Relaxed structures: GaAl

One point defect at a time was put into GaAl: Al vacancy; Ga vacancy. The perfect cell has 36 atoms. Its lattice was held, and the atoms relaxed.

GaAl (C2/m), relaxed in PBEsol (VASP):
{"group": "C2/m", "cell": {"a": 9.669, "b": 2.932, "c": 4.821, "beta": 101.79}, "sites": [["Al", "4i", 0.1268, 0.5, 0.8666], ["Ga", "4i", 0.1225, 0, 0.3639]]}

A neutral Al vacancy in GaAl (C2/m), 36-atom cell, relaxed in PBEsol (VASP):
35
Lattice="5.7664 4.3974 -4.7833 -5.7664 4.3974 4.7833 8.736 0 4.6222" pbc="T T T"
Ga 6.63 4.397 -3.081
Ga 4.012 4.397 -1.749
Al 1.352 1.474 -0.703
Al 6.172 2.908 -0.668
Al 1.379 4.397 -0.673
Al 6.172 5.887 -0.668
Al 1.352 7.321 -0.703
Al 8.302 4.397 0.538
Al 3.473 2.913 0.603
Al 3.473 5.881 0.603
Ga 10.545 2.999 1.456
Ga 10.545 5.795 1.456
Ga 5.653 1.423 1.746
Ga 0.86 2.903 1.71
Ga 5.671 4.397 1.651
Ga 0.86 5.892 1.71
Ga 5.653 7.371 1.746
Ga 7.918 2.933 2.914
Ga 7.918 5.861 2.914
Ga 3.128 1.418 3.019
Ga -1.783 2.933 3.014
Ga 3.043 4.397 2.969
Ga -1.783 5.862 3.014
Ga 3.128 7.377 3.019
Al 5.265 2.94 4.028
Al 5.265 5.854 4.028
Al 0.401 4.397 4.109
Al 7.374 1.45 5.251
Al 2.54 2.93 5.336
Al 7.406 4.397 5.273
Al 2.54 5.865 5.336
Al 7.374 7.345 5.251
Al -2.294 4.397 5.375
Ga 4.695 4.397 6.382
Ga 1.993 4.397 7.741

A neutral Ga vacancy in GaAl (C2/m), 36-atom cell, relaxed in PBEsol (VASP):
35
Lattice="5.7664 4.3974 -4.7833 -5.7664 4.3974 4.7833 8.736 0 4.6222" pbc="T T T"
Ga 4.145 4.397 -1.822
Al 6.205 2.962 -0.725
Al 10.999 4.397 -0.747
Al 6.205 5.833 -0.725
Al 1.326 1.412 -0.558
Al 1.371 4.397 -0.614
Al 1.326 7.383 -0.558
Al 8.333 4.397 0.547
Al 3.495 2.943 0.565
Al 3.495 5.852 0.565
Ga 5.672 1.474 1.625
Ga 5.672 7.321 1.625
Ga 0.84 2.854 1.717
Ga 10.525 2.932 1.658
Ga 5.69 4.397 1.686
Ga 0.84 5.941 1.717
Ga 10.525 5.863 1.658
Ga 2.993 1.423 2.927
Ga 7.891 2.923 2.92
Ga 3.036 4.397 2.944
Ga 7.891 5.872 2.92
Ga 2.993 7.371 2.927
Ga -1.796 2.926 3.02
Ga -1.796 5.869 3.02
Al 5.238 2.9 4.038
Al 5.238 5.895 4.038
Al 0.401 4.397 4.062
Al 7.418 1.437 5.271
Al 2.563 2.92 5.3
Al 7.404 4.397 5.268
Al 2.563 5.875 5.3
Al 7.418 7.357 5.271
Al -2.322 4.397 5.388
Ga 4.735 4.397 6.374
Ga 2.104 4.397 7.676
